Relaxed structures: ScNiAl2

In ScNiAl2, every Sc atom was replaced by Ti, Y or La. Each began in the structure of ScNiAl2, and the atoms and the lattice relaxed within its symmetry.

ScNiAl2 (Cmcm), relaxed in BEEF-vdW (VASP):
{"group": "Cmcm", "cell": {"a": 4.021, "b": 9.537, "c": 6.692}, "sites": [["Al", "8f", 0, 0.3549, 0.5506], ["Ni", "4c", 0, 0.2103, 0.25], ["Sc", "4c", 0, 0.0674, 0.75]]}

ScNiAl2 (Cmcm), relaxed in HSE06 (our DFT code):
{"group": "Cmcm", "cell": {"a": 4.0, "b": 9.485, "c": 6.654}, "sites": [["Al", "8f", 0, 0.3518, 0.5506], ["Ni", "4c", 0, 0.2102, 0.25], ["Sc", "4c", 0, 0.0654, 0.75]]}

ScNiAl2 (Cmcm), relaxed in HISS (our DFT code):
{"group": "Cmcm", "cell": {"a": 3.993, "b": 9.46, "c": 6.632}, "sites": [["Al", "8f", 0, 0.351, 0.5506], ["Ni", "4c", 0, 0.21, 0.25], ["Sc", "4c", 0, 0.0649, 0.75]]}

ScNiAl2 (Cmcm), relaxed in vdW-DF-C09 (SIESTA):
{"group": "Cmcm", "cell": {"a": 3.996, "b": 9.45, "c": 6.66}, "sites": [["Al", "8f", 0, 0.3548, 0.5501], ["Ni", "4c", 0, 0.2095, 0.25], ["Sc", "4c", 0, 0.0673, 0.75]]}

TiNiAl2 (Cmcm), relaxed in BEEF-vdW (VASP):
{"group": "Cmcm", "cell": {"a": 3.985, "b": 9.327, "c": 6.304}, "sites": [["Al", "8f", 0, 0.3612, 0.5445], ["Ni", "4c", 0, 0.2015, 0.25], ["Ti", "4c", 0, 0.0677, 0.75]]}

TiNiAl2 (Cmcm), relaxed in HSE06 (our DFT code):
{"group": "Cmcm", "cell": {"a": 3.981, "b": 9.302, "c": 6.156}, "sites": [["Al", "8f", 0, 0.3592, 0.5418], ["Ni", "4c", 0, 0.1973, 0.25], ["Ti", "4c", 0, 0.066, 0.75]]}

TiNiAl2 (Cmcm), relaxed in HISS (our DFT code):
{"group": "Cmcm", "cell": {"a": 3.969, "b": 9.27, "c": 6.118}, "sites": [["Al", "8f", 0, 0.3588, 0.5414], ["Ni", "4c", 0, 0.197, 0.25], ["Ti", "4c", 0, 0.0659, 0.75]]}

YNiAl2 (Cmcm), relaxed in BEEF-vdW (VASP):
{"group": "Cmcm", "cell": {"a": 4.068, "b": 10.233, "c": 6.875}, "sites": [["Al", "8f", 0, 0.3436, 0.5545], ["Ni", "4c", 0, 0.2157, 0.25], ["Y", "4c", 0, 0.0612, 0.75]]}

YNiAl2 (Cmcm), relaxed in LDA (VASP):
{"group": "Cmcm", "cell": {"a": 3.984, "b": 10.066, "c": 6.747}, "sites": [["Al", "8f", 0, 0.3421, 0.554], ["Ni", "4c", 0, 0.2155, 0.25], ["Y", "4c", 0, 0.0602, 0.75]]}

YNiAl2 (Cmcm), relaxed in HISS (our DFT code):
{"group": "Cmcm", "cell": {"a": 4.013, "b": 10.29, "c": 6.817}, "sites": [["Al", "8f", 0, 0.3378, 0.5546], ["Ni", "4c", 0, 0.2156, 0.25], ["Y", "4c", 0, 0.0585, 0.75]]}

LaNiAl2 (Cmcm), relaxed in PBEsol (our DFT code):
{"group": "Cmcm", "cell": {"a": 4.063, "b": 10.988, "c": 6.899}, "sites": [["Al", "8f", 0, 0.3275, 0.5575], ["La", "4c", 0, 0.0511, 0.75], ["Ni", "4c", 0, 0.2191, 0.25]]}

LaNiAl2 (Cmcm), relaxed in BEEF-vdW (VASP):
{"group": "Cmcm", "cell": {"a": 4.098, "b": 11.159, "c": 7.012}, "sites": [["Al", "8f", 0, 0.3271, 0.5585], ["La", "4c", 0, 0.0512, 0.75], ["Ni", "4c", 0, 0.221, 0.25]]}

LaNiAl2 (Cmcm), relaxed in LDA (VASP):
{"group": "Cmcm", "cell": {"a": 4.035, "b": 10.919, "c": 6.82}, "sites": [["Al", "8f", 0, 0.3273, 0.557], ["La", "4c", 0, 0.0502, 0.75], ["Ni", "4c", 0, 0.2185, 0.25]]}

LaNiAl2 (Cmcm), relaxed in r2SCAN+rVV10 (our DFT code):
{"group": "Cmcm", "cell": {"a": 4.073, "b": 11.179, "c": 6.912}, "sites": [["Al", "8f", 0, 0.3239, 0.5585], ["La", "4c", 0, 0.0504, 0.75], ["Ni", "4c", 0, 0.219, 0.25]]}

LaNiAl2 (Cmcm), relaxed in HSE06 (our DFT code):
{"group": "Cmcm", "cell": {"a": 4.07, "b": 11.228, "c": 6.922}, "sites": [["Al", "8f", 0, 0.3242, 0.5581], ["La", "4c", 0, 0.0505, 0.75], ["Ni", "4c", 0, 0.2194, 0.25]]}

LaNiAl2 (Cmcm), relaxed in HISS (our DFT code):
{"group": "Cmcm", "cell": {"a": 4.065, "b": 11.243, "c": 6.897}, "sites": [["Al", "8f", 0, 0.3228, 0.5583], ["La", "4c", 0, 0.05, 0.75], ["Ni", "4c", 0, 0.2191, 0.25]]}

LaNiAl2 (Cmcm), relaxed in vdW-DF-C09 (SIESTA):
{"group": "Cmcm", "cell": {"a": 4.083, "b": 10.975, "c": 6.935}, "sites": [["Al", "8f", 0, 0.3295, 0.5567], ["La", "4c", 0, 0.0522, 0.75], ["Ni", "4c", 0, 0.2185, 0.25]]}

TiNiAl2 (Cmcm), held on the lattice of ScNiAl2, relaxed in BEEF-vdW (VASP):
{"group": "Cmcm", "cell": {"a": 4.02, "b": 9.537, "c": 6.692}, "sites": [["Al", "8f", 0, 0.3601, 0.5478], ["Ni", "4c", 0, 0.2092, 0.25], ["Ti", "4c", 0, 0.0647, 0.75]]}

TiNiAl2 (Cmcm), held on the lattice of ScNiAl2, relaxed in r2SCAN+rVV10 (our DFT code):
{"group": "Cmcm", "cell": {"a": 3.982, "b": 9.481, "c": 6.644}, "sites": [["Al", "8f", 0, 0.3578, 0.548], ["Ni", "4c", 0, 0.208, 0.25], ["Ti", "4c", 0, 0.0638, 0.75]]}

TiNiAl2 (Cmcm), held on the lattice of ScNiAl2, relaxed in HSE06 (our DFT code):
{"group": "Cmcm", "cell": {"a": 4.0, "b": 9.486, "c": 6.654}, "sites": [["Al", "8f", 0, 0.3583, 0.5469], ["Ni", "4c", 0, 0.2087, 0.25], ["Ti", "4c", 0, 0.062, 0.75]]}

TiNiAl2 (Cmcm), held on the lattice of ScNiAl2, relaxed in HISS (our DFT code):
{"group": "Cmcm", "cell": {"a": 3.993, "b": 9.46, "c": 6.632}, "sites": [["Al", "8f", 0, 0.3579, 0.5462], ["Ni", "4c", 0, 0.208, 0.25], ["Ti", "4c", 0, 0.0626, 0.75]]}
